Relaxed structures: Sc3AlN4

Biaxial strain was applied to Sc3AlN4 in the (001) plane. Positive strain is tensile. Indices refer to the conventional cell of the ordered crystal (Cmmm). On the cubic axes of the simpler crystal in which Al and Sc aren't told apart, (001) is of the type {110}. The atoms and the rest of the lattice relaxed, so that the only stress is the imposed one.

Sc3AlN4 (Cmmm), -0.5% biaxial strain in the (001) plane, relaxed in r2SCAN (VASP):
{"group": "Cmmm", "cell": {"a": 6.185, "b": 8.807, "c": 3.124}, "sites": [["Al", "2b", 0, 0.5, 0], ["N", "4h", 0.2363, 0.5, 0.5], ["N", "4i", 0, 0.2546, 0], ["Sc", "2a", 0, 0, 0], ["Sc", "4f", 0.25, 0.25, 0.5]]}

Sc3AlN4 (Cmmm), -0.5% biaxial strain in the (001) plane, relaxed in PBEsol (Quantum ESPRESSO):
{"group": "Cmmm", "cell": {"a": 6.136, "b": 8.745, "c": 3.102}, "sites": [["Al", "2b", 0, 0.5, 0], ["N", "4h", 0.2375, 0.5, 0.5], ["N", "4i", 0, 0.2537, 0], ["Sc", "2a", 0, 0, 0], ["Sc", "4f", 0.25, 0.25, 0.5]]}

Sc3AlN4 (Cmmm), -1% biaxial strain in the (001) plane, relaxed in r2SCAN (VASP):
{"group": "Cmmm", "cell": {"a": 6.154, "b": 8.762, "c": 3.132}, "sites": [["Al", "2b", 0, 0.5, 0], ["N", "4h", 0.2367, 0.5, 0.5], ["N", "4i", 0, 0.2552, 0], ["Sc", "2a", 0, 0, 0], ["Sc", "4f", 0.25, 0.25, 0.5]]}

Sc3AlN4 (Cmmm), -1% biaxial strain in the (001) plane, relaxed in PBEsol (Quantum ESPRESSO):
{"group": "Cmmm", "cell": {"a": 6.105, "b": 8.701, "c": 3.11}, "sites": [["Al", "2b", 0, 0.5, 0], ["N", "4h", 0.2379, 0.5, 0.5], ["N", "4i", 0, 0.2543, 0], ["Sc", "2a", 0, 0, 0], ["Sc", "4f", 0.25, 0.25, 0.5]]}

Sc3AlN4 (Cmmm), -1.5% biaxial strain in the (001) plane, relaxed in r2SCAN (VASP):
{"group": "Cmmm", "cell": {"a": 6.123, "b": 8.718, "c": 3.14}, "sites": [["Al", "2b", 0, 0.5, 0], ["N", "4h", 0.2372, 0.5, 0.5], ["N", "4i", 0, 0.2558, 0], ["Sc", "2a", 0, 0, 0], ["Sc", "4f", 0.25, 0.25, 0.5]]}

Sc3AlN4 (Cmmm), -1.5% biaxial strain in the (001) plane, relaxed in PBEsol (Quantum ESPRESSO):
{"group": "Cmmm", "cell": {"a": 6.074, "b": 8.657, "c": 3.118}, "sites": [["Al", "2b", 0, 0.5, 0], ["N", "4h", 0.2383, 0.5, 0.5], ["N", "4i", 0, 0.2548, 0], ["Sc", "2a", 0, 0, 0], ["Sc", "4f", 0.25, 0.25, 0.5]]}

Sc3AlN4 (Cmmm), -1.5% biaxial strain in the (001) plane, other dimensions held, relaxed in r2SCAN (VASP):
{"group": "Cmmm", "cell": {"a": 6.123, "b": 8.718, "c": 3.117}, "sites": [["Al", "2b", 0, 0.5, 0], ["N", "4h", 0.2366, 0.5, 0.5], ["N", "4i", 0, 0.2554, 0], ["Sc", "2a", 0, 0, 0], ["Sc", "4f", 0.25, 0.25, 0.5]]}

Sc3AlN4 (Cmmm), -1.5% biaxial strain in the (001) plane, other dimensions held, relaxed in PBEsol (Quantum ESPRESSO):
{"group": "Cmmm", "cell": {"a": 6.074, "b": 8.657, "c": 3.095}, "sites": [["Al", "2b", 0, 0.5, 0], ["N", "4h", 0.2378, 0.5, 0.5], ["N", "4i", 0, 0.2545, 0], ["Sc", "2a", 0, 0, 0], ["Sc", "4f", 0.25, 0.25, 0.5]]}
